Magnetic moments of Na3Mg3FeGe4 (P63mc)

The starting structure is that of Na6WP4 (P63mc), with W replaced by Fe, the Na on one of its sites replaced by Mg, and P replaced by Ge.

Method
VASP relaxed the atoms and the lattice in PBE, with PBE PAW potentials (Na_pv, Mg, Fe_pv, Ge_d), a 520 eV cutoff, Gaussian smearing of 0.1 eV and 3×3×4 k-points along the computed cell's own vectors. The spins are collinear and spin–orbit coupling is left out, so no moment has an orbital part. An atom's moment is the part within a sphere round it, so the atoms' moments needn't add up to the cell's. In a test, such moments on V to Ni lay typically 0.2 to 0.4 μB from measured ordered moments. In a test, a search of spin orders like the one below ended with antiparallel spins for three in four known antiferromagnets, and with parallel ones for seven in eight ferromagnets.

Computing times, on virtual CPUs of a shared server
Method | k-points | Work | Runs | Total CPU time
PBE (VASP) | 3×3×4 | 1 cell of 22 atoms, relaxed | 5 | 2 h
A total includes any relaxation, mostly from another method's geometry, and further runs for band edges, spin states, other properties or references, whose cells and meshes can differ.

The PBE formation energy is against the pure elements, each relaxed by the same method, and has no fitted corrections. In a test on known compounds, such values lay typically 0.05 eV per atom from measured enthalpies, and over 0.18 in one case of ten. It doesn't show whether the crystal is stable against other compounds.

Results
Net spin moment of the 22-atom cell: PBE gives 3.42 μB
Formation energy: PBE gives −0.050 eV/atom
Volume: PBE gives 21.88 Å³ per atom

In PBE the state given has parallel spins, and no gap or one of under 0.1 eV. Its spins started with sizes of 3 μB on Fe. The crystal was first relaxed from a start with parallel spins, and one other pattern of signs was then tried at that geometry. The first state is the one given. The other had antiparallel spins that cancel, and lay 87 meV per atom of Fe above it. An order that wasn't tried may lie lower. The relaxation kept the symmetry of the atoms and their starting spins. Any distortions of under 0.02 Å were then averaged out.

Structure
The crystal is hexagonal (P63mc). Its 22-atom cell in POSCAR format:
Na3Mg3FeGe4
1.0
9.3809 0 0
-4.6904 8.1241 0
0 0 6.3151
Na Mg Fe Ge
6 6 2 8
Direct
0.2783 0.1391 0.8329
0.1391 0.2783 0.3329
0.8609 0.7217 0.8329
0.8609 0.1391 0.8329
0.7217 0.8609 0.3329
0.1391 0.8609 0.3329
0.4942 0.9884 0.5948
0.5058 0.4942 0.0948
0.9884 0.4942 0.0948
0.0116 0.5058 0.5948
0.4942 0.5058 0.5948
0.5058 0.0116 0.0948
0.3333 0.6667 0.9935
0.6667 0.3333 0.4935
0.5962 0.7981 0.8429
0.2019 0.7981 0.8429
0.6667 0.3333 0.8698
0.3333 0.6667 0.3698
0.2019 0.4038 0.8429
0.7981 0.5962 0.3429
0.4038 0.2019 0.3429
0.7981 0.2019 0.3429

Spin moments in μB, in the same order of atoms:
PBE: 0.00 0.00 0.00 0.00 0.00 0.00 0.01 0.01 0.01 0.01 0.01 0.01 1.79 1.79 −0.04 −0.04 −0.08 −0.08 −0.04 −0.04 −0.04 −0.04